Hexagonal UPt2Al3 from first principles

UPt2Al3 was built from UNi2Al3 (P6/mmm) by replacing Ni by Pt.

Structure relaxed by PBEsol in our DFT code. Relaxed separately: the hybrid HSE06 (our DFT code).

Computing times, on virtual CPUs of a shared AMD EPYC server
Method | k-points | One run
PBEsol (our DFT code) | 8×8×9 | 64 s on 1 CPU
rMS-RPBEl (VASP) | 8×8×9 | not given
r2SCAN (VASP) | 8×8×9 | not given
HSE06 (our DFT code) | 7×7×7 | 1.9 min on 8 CPUs
HISS (our DFT code) | 7×7×7 | 2.1 min on 12 CPUs
One run is the wall time to compute the 6-atom cell from scratch, at fixed geometry with those k-points, plus any analysis of its bands, orbitals and charges, which differs between methods.

In compounds of U, Np and Pu the orbital moment opposes the spin and is usually the larger, so a spin moment doesn't compare with a measured moment. Several 5f metals to which DFT gives moments, such as δ-Pu and UAl2, really have no magnetic order. Spin-orbit coupling is strong in a 5f shell, and a method leaves it out unless its name or settings say otherwise. PBEsol: Without a Hubbard U, the 5f levels lie too near the Fermi level, and PBEsol's volumes for magnetic 5f compounds are typically 4 to 5% below the measured ones. HSE06: A partly filled 5f shell can settle in one of several states, which need not be the lowest, nor the same in every cell. HSE06 tends to make a metal's bands too wide and its moments too large, so a GGA is often nearer to measurement. Bulk UPt2Al3 was computed with parallel spins. At its relaxed geometry under PBEsol, the lower of two antiparallel starts ends about 45 meV per magnetic atom lower, so the moment, gap and stability given are not the ground state's.

Property | PBEsol | HSE06
Formation energy (eV/atom) | −0.686 | n/a
Spin moment per atom (μB) | 0.30 | 0.43
Volume per atom (Å³) | 17.07 | n/a
Bulk modulus (GPa) | 151 | n/a

It has no band gap in PBEsol, and the states at the Fermi level are mainly U f. It has none in HSE06 or HISS either.

At 0 K, PBEsol finds no imaginary vibration at the zone centre.

The crystal is hexagonal (P6/mmm). Its primitive cell in JSON:
{"lattice_angstrom": [[5.3103, 0.0, 0.0], [-2.6552, 4.5989, 0.0], [0.0, 0.0, 4.1928]], "species": ["Al", "Al", "Al", "Pt", "Pt", "U"], "fractional": [[0.5, 0.0, 0.5], [0.5, 0.5, 0.5], [0.0, 0.5, 0.5], [0.3333, 0.6667, 0.0], [0.6667, 0.3333, 0.0], [0.0, 0.0, 0.0]]}